Computed properties of V3Mo2N5 (R-3m)

This crystal was derived from Ti3Mo2N5 (R-3m; itself made from TiN by substitution) by replacing Ti by V.

We optimised the atoms and lattice with plane-wave PBEsol in VASP, keeping the symmetry. For comparison we relaxed it with the machine-learned potential PET-OMat-S.

Computing times, on virtual CPUs of a shared server
Method | k-points | One run
PBEsol (VASP) | 12×12×12 | 99 s on 6 CPUs
PET-OMat-S | n/a | under 1 s on 1 CPU
One run is the wall time to compute the 10-atom cell from scratch, at fixed geometry with those k-points, plus any analysis of its bands, orbitals and charges, which differs between methods.

A machine-learned potential finds that this structure, once disturbed, distorts and gains at least 78 meV per atom. The density of states is a broadened average over interpolated bands, and can be 20% or more from the value at the Fermi level itself.

data_V3Mo2N5
_symmetry_space_group_name_H-M 'R-3m'
_symmetry_Int_Tables_number 166
_cell_length_a 2.889
_cell_length_b 2.889
_cell_length_c 37.524
_cell_angle_alpha 90
_cell_angle_beta 90
_cell_angle_gamma 120
loop_
_atom_site_label
_atom_site_fract_x
_atom_site_fract_y
_atom_site_fract_z
N1 0 0 0.3956
N2 0 0 0.198
N3 0 0 0
V1 0 0 0.3045
V2 0 0 0.5
Mo1 0 0 0.0986

Method | Formation energy (eV/atom) | Volume per atom (Å³) | Bulk modulus (GPa) | Density of states at E_F (states/eV per atom)
PBEsol | −0.842 | 9.04 | n/a | 0.72
PET-OMat-S | −0.699 | 9.33 | 290 | n/a

It has no band gap in PBEsol, and the states at the Fermi level are mainly V d and Mo d.

At 0 K, PET-OMat-S finds it unstable, with imaginary vibration in a supercell of 40 atoms (down to 285i cm⁻¹).